Ba2AuSbS4 (Pmmm)

Ba2AuSbS4 was derived from Ba2AuSbTe4 (Pmmm; itself made from PbSnTe2 by substitution) by replacing Te by S.

How was it computed?
Structure relaxed by r2SCAN in the program VASP. Relaxed separately: PBEsol (VASP) and the machine-learned potential PET-OMAD-S.

Computing times, on virtual CPUs of a shared server
Method | k-points | One run
r2SCAN (VASP) | 9×6×4 | not given
r2SCAN (GPAW) | 9×6×4 | 6.2 min on 8 CPUs
PBEsol (VASP) | 9×6×4 | not given
LAK (VASP) | 9×6×4 | not given
PET-OMAD-S | n/a | under 1 s on 1 CPU
One run is the wall time to compute the 8-atom cell from scratch, at fixed geometry with those k-points, plus any analysis of its bands, orbitals and charges, which differs between methods.

The cell's proportions changed by 26% as it relaxed. A machine-learned potential finds that this structure, once disturbed, distorts and gains at least 184 meV per atom. The density of states is a broadened average over interpolated bands, and can be 20% or more from the value at the Fermi level itself. The formation energy's elemental references include the S8 molecule.

What does the calculation predict?
Property | Method and value
Formation energy (eV/atom) | r2SCAN gives −1.096, PBEsol gives −0.950, PET-OMAD-S gives −0.936
Volume per atom (Å³) | r2SCAN gives 28.90, PBEsol gives 27.79, PET-OMAD-S gives 28.05
Density of states at E_F (states/eV per atom) | r2SCAN gives 0.21, PBEsol gives 0.23

It has no band gap in r2SCAN, and the states at the Fermi level are mainly S p and Au s.

What is known of its stability?
At 0 K, PET-OMAD-S finds it unstable against strain.

Where are the atoms?
The crystal is orthorhombic (Pmmm). Its primitive cell in POSCAR format:
Ba2AuSbS4
1.0
4.2354 0 0
0 5.4022 0
0 0 10.106
Sb S Ba Au
1 4 2 1
Direct
0.5 0.5 0
0 0.5 0.831
0.5 0 0
0 0.5 0.169
0.5 0 0.5
0 0 0.7285
0 0 0.2715
0.5 0.5 0.5